Crystal record: Ru3Ni5Ge2Si2 (P3m1)

Ru3Ni5Ge2Si2 was derived from Pt3Ni5Ge2Si2 (P3m1; itself made from Ni2Si by substitution) by replacing Pt by Ru.

Method
We optimised the atoms and lattice with plane-wave PBEsol in VASP, keeping the symmetry. For comparison we relaxed it with the machine-learned potential PET-OMat-S.

Computing times, on virtual CPUs of a shared server
Method | k-points | One run
PBEsol (VASP) | 9×9×3 | 2.1 min on 4 CPUs
r2SCAN (VASP) | 9×9×3 | 3.1 min on 6 CPUs
PET-OMat-S | n/a | under 1 s on 1 CPU
One run is the wall time to compute the 12-atom cell from scratch, at fixed geometry with those k-points, plus any analysis of its bands, orbitals and charges, which differs between methods.

The density of states is a broadened average over interpolated bands, and can be 20% or more from the value at the Fermi level itself. The properties listed below are for a state with no moment on Ni.

Structure
The crystal is trigonal (P3m1). Its primitive cell in fractional coordinates:
a, b, c = 3.997, 3.997, 10.317 Å; α, β, γ = 90°, 90°, 120°
Si 0.6667 0.3333 0.354
Si 0.6667 0.3333 0.8699
Ni 0.6667 0.3333 0.114
Ni 0 0 0.3997
Ni 0.3333 0.6667 0.0013
Ni 0 0 0.8917
Ni 0.3333 0.6667 0.4937
Ge 0 0 0.1295
Ge 0 0 0.6497
Ru 0.3333 0.6667 0.2554
Ru 0.6667 0.3333 0.5864
Ru 0.3333 0.6667 0.7547

Properties
Property | PBEsol | PET-OMat-S
Formation energy (eV/atom) | −0.364 | −0.294
Volume per atom (Å³) | 11.90 | 12.26
Bulk modulus (GPa) | n/a | 204
Density of states within 0.4 eV of E_F (states/eV per atom) | 0.63 | n/a

It has no band gap in PBEsol, and the states at the Fermi level are mainly Ni d and Ru d.

Stability
At 0 K, PET-OMat-S finds a vibration that is very soft or unstable.